Relaxed structures: Hf6GaBi2

One point defect at a time was put into Hf6GaBi2: Hf vacancy (11-fold site); Hf vacancy (12-fold site); Hf-on-Bi antisite. The perfect cell has 27 atoms. Its lattice was held, and the atoms relaxed.

A neutral Hf vacancy (11-fold site) in Hf6GaBi2 (P-62m), 27-atom cell, relaxed in r2SCAN:
26
Lattice="3.7972 6.5769 -3.9537 3.7972 -6.5769 -3.9537 -7.5944 0 -3.9537" pbc="T T T"
Hf -0.901 -1.55 -9.926
Hf 1.793 0.005 -9.926
Hf -0.9 1.559 -9.855
Hf -2.289 -4 -7.912
Hf 1.498 -2.594 -7.922
Hf -2.947 -0.051 -7.879
Ga 0.009 -0.016 -7.918
Hf 4.609 -0.018 -7.912
Hf 1.518 2.526 -7.879
Bi -3.764 2.25 -6.034
Bi -0.066 4.385 -6.034
Bi 0.004 -4.386 -5.921
Bi 3.797 -2.196 -5.921
Hf -0.902 -1.568 -5.935
Hf 1.809 -0.003 -5.935
Hf -0.89 1.541 -5.925
Bi -3.848 -2.202 -5.841
Bi 3.831 2.231 -5.841
Ga 3.773 -6.534 -3.961
Hf -2.937 0.06 -3.978
Hf 1.416 2.574 -3.978
Hf 1.496 -2.59 -3.94
Ga 0.027 -0.048 -3.932
Hf -0.907 1.571 -2.009
Hf -0.932 -1.558 -1.93
Hf 1.815 0.028 -1.93

A neutral Hf vacancy (11-fold site) in Hf6GaBi2 (P-62m), 27-atom cell, relaxed in PBEsol:
26
Lattice="3.7828 6.552 -3.891 3.7828 -6.552 -3.891 -7.5656 0 -3.891" pbc="T T T"
Hf -0.905 -1.55 -9.772
Hf 1.795 0.009 -9.772
Hf -0.9 1.559 -9.693
Hf -2.279 -3.984 -7.788
Hf 1.491 -2.582 -7.794
Ga 0.016 -0.028 -7.787
Hf 4.59 -0.018 -7.788
Hf -2.932 -0.06 -7.748
Hf 1.518 2.509 -7.748
Bi -3.742 2.252 -5.954
Bi -0.079 4.367 -5.954
Bi 0.002 -4.371 -5.827
Bi 3.784 -2.187 -5.827
Hf -0.91 -1.576 -5.836
Hf 1.82 0 -5.836
Hf -0.89 1.542 -5.827
Bi -3.845 -2.2 -5.734
Bi 3.828 2.23 -5.734
Ga 3.754 -6.501 -3.904
Hf 1.49 -2.581 -3.879
Ga 0.03 -0.052 -3.867
Hf -2.924 0.063 -3.918
Hf 1.407 2.564 -3.918
Hf -0.912 1.58 -1.984
Hf -0.941 -1.564 -1.9
Hf 1.825 0.033 -1.9

A neutral Hf vacancy (12-fold site) in Hf6GaBi2 (P-62m), 27-atom cell, relaxed in r2SCAN:
26
Lattice="3.7972 6.5769 -3.9537 3.7972 -6.5769 -3.9537 -7.5944 0 -3.9537" pbc="T T T"
Hf -0.887 -1.567 -9.847
Hf 1.801 -0.016 -9.847
Ga -0.228 0.394 -8.097
Hf -2.278 -3.972 -7.983
Hf 4.579 -0.013 -7.983
Hf 1.478 -2.56 -7.934
Hf -3.076 -0.089 -7.809
Hf 1.615 2.619 -7.809
Hf -2.346 4.063 -7.82
Hf -0.902 -1.52 -6.07
Hf 1.767 0.021 -6.07
Bi -0.008 -4.383 -5.957
Bi 3.8 -2.184 -5.957
Bi -3.862 -2.449 -5.904
Bi 4.052 2.12 -5.904
Bi -3.787 2.156 -5.928
Bi 0.027 4.358 -5.928
Hf -5.799 -0.046 -5.817
Hf -0.893 1.546 -5.784
Hf 2.939 4.999 -5.817
Hf 1.493 -2.586 -4.021
Hf -2.978 -0.084 -3.974
Ga 0.084 -0.145 -3.957
Hf 1.561 2.537 -3.974
Ga 3.641 -6.307 -3.799
Hf -0.887 1.536 -2.11

A neutral Hf vacancy (12-fold site) in Hf6GaBi2 (P-62m), 27-atom cell, relaxed in PBEsol:
26
Lattice="3.7828 6.552 -3.891 3.7828 -6.552 -3.891 -7.5656 0 -3.891" pbc="T T T"
Ga -0.162 0.28 -11.472
Hf -0.875 -1.579 -9.641
Hf 1.806 -0.032 -9.641
Ga -0.317 0.549 -8.06
Hf -2.264 -3.961 -7.85
Hf 4.563 -0.02 -7.85
Hf 1.499 -2.596 -7.809
Hf -3.08 -0.095 -7.683
Hf 1.622 2.62 -7.683
Hf -2.33 4.035 -7.677
Hf -0.898 -1.509 -6.042
Hf 1.755 0.023 -6.042
Bi -0.005 -4.372 -5.86
Bi 3.789 -2.182 -5.86
Bi -3.85 -2.446 -5.806
Bi -3.782 2.133 -5.832
Bi 4.043 2.111 -5.806
Bi 0.044 4.342 -5.832
Hf -5.777 -0.057 -5.703
Hf -0.898 1.555 -5.681
Hf 2.938 4.975 -5.703
Hf 1.485 -2.573 -3.963
Ga 0.092 -0.16 -3.909
Hf -2.951 -0.092 -3.915
Hf 1.555 2.51 -3.915
Hf -0.881 1.526 -2.074

A neutral Hf-on-Bi antisite in Hf6GaBi2 (P-62m), 27-atom cell, relaxed in r2SCAN:
{"group": "R3", "cell": {"a": 13.154, "c": 11.861}, "sites": [["Bi", "3a", 0, 0, 0.5039], ["Bi", "3a", 0, 0, 0.842], ["Bi", "9b", 0.0037, 0.6667, 0.1647], ["Ga", "9b", 0.0011, 0.3284, 0.3349], ["Hf", "3a", 0, 0, 0.1424], ["Hf", "9b", 0.0772, 0.4911, 0.5002], ["Hf", "9b", 0.0788, 0.4916, 0.1724], ["Hf", "9b", 0.0811, 0.2499, 0.1655], ["Hf", "9b", 0.1888, 0.1257, 0.3244], ["Hf", "9b", 0.1961, 0.7409, 0.6666], ["Hf", "9b", 0.2016, 0.1297, 0.6698]]}

A neutral Hf-on-Bi antisite in Hf6GaBi2 (P-62m), 27-atom cell, relaxed in PBEsol:
{"group": "R3", "cell": {"a": 13.104, "c": 11.673}, "sites": [["Bi", "3a", 0, 0, 0.176], ["Bi", "3a", 0, 0, 0.8387], ["Bi", "9b", 0.0038, 0.6674, 0.4992], ["Ga", "9b", 0.0009, 0.3283, 0.6693], ["Hf", "3a", 0, 0, 0.4761], ["Hf", "9b", 0.0781, 0.4923, 0.8347], ["Hf", "9b", 0.0794, 0.4928, 0.5069], ["Hf", "9b", 0.0803, 0.2481, 0.5001], ["Hf", "9b", 0.1893, 0.1255, 0.6594], ["Hf", "9b", 0.197, 0.7419, 0.0007], ["Hf", "9b", 0.202, 0.1297, 0.0045]]}
